Trigonal Mn2PBr from first principles

The starting structure is that of MnS (Fm-3m), with S replaced by equal parts of P and Br in one ordered arrangement.

PBEsol: plane-wave DFT (Quantum ESPRESSO), gave the structure
SevenNet-0: machine-learned potential, relaxed for itself
r2SCAN: meta-GGA DFT (VASP), at the PBEsol geometry

Computing times, on virtual CPUs of a shared server
Method | k-points | One run
PBEsol (Quantum ESPRESSO) | 12×12×12 | 2.7 min on 8 CPUs
r2SCAN (VASP) | 12×12×12 | not given
SevenNet-0 | n/a | under 1 s on 1 CPU
One run is the wall time to compute the 4-atom cell from scratch, at fixed geometry with those k-points, plus any analysis of its bands, orbitals and charges, which differs between methods.

A machine-learned potential finds that this structure, once disturbed, distorts and gains at least 58 meV per atom. The density of states is a broadened average over interpolated bands, and can be 20% or more from the value at the Fermi level itself. The formation energy's elemental references include the Br2 molecule, antiferromagnetic fcc Mn and orthorhombic P. The Fermi velocity is from interpolated bands, which at times puts it 10 to 20% too low. Bulk Mn2PBr was computed with parallel spins. At its relaxed geometry under PBEsol, the lower of two antiparallel starts ends about 45 meV per magnetic atom lower, so the moment, gap and stability given are not the ground state's.

Property | PBEsol | SevenNet-0 | r2SCAN
Formation energy (eV/atom) | −0.245 | −0.264 | n/a
Spin moment per atom (μB) | 1.38 | n/a | 1.58
Volume per atom (Å³) | 16.35 | 19.43 | n/a
Bulk modulus (GPa) | n/a | 62 | n/a
Density of states at E_F (states/eV per atom) | 0.64 | n/a | 0.49
Mean Fermi velocity (10⁵ m/s) | 2.6 | n/a | 3.6

It has no band gap in PBEsol, and the states at the Fermi level are mainly Mn d. Local-orbital PBEsol in the program CP2K has no result, as its relaxation didn't settle in 14 steps.

At 0 K, SevenNet-0 finds no imaginary vibration in a supercell of 32 atoms.

{"space_group": "R-3m (No. 166, hexagonal axes)", "abc_angstrom": [3.617, 3.617, 17.312], "angles": [90, 90, 120], "sites": [["P", "3b", 0, 0, 0.5], ["Mn", "6c", 0, 0, 0.2169], ["Br", "3a", 0, 0, 0]]}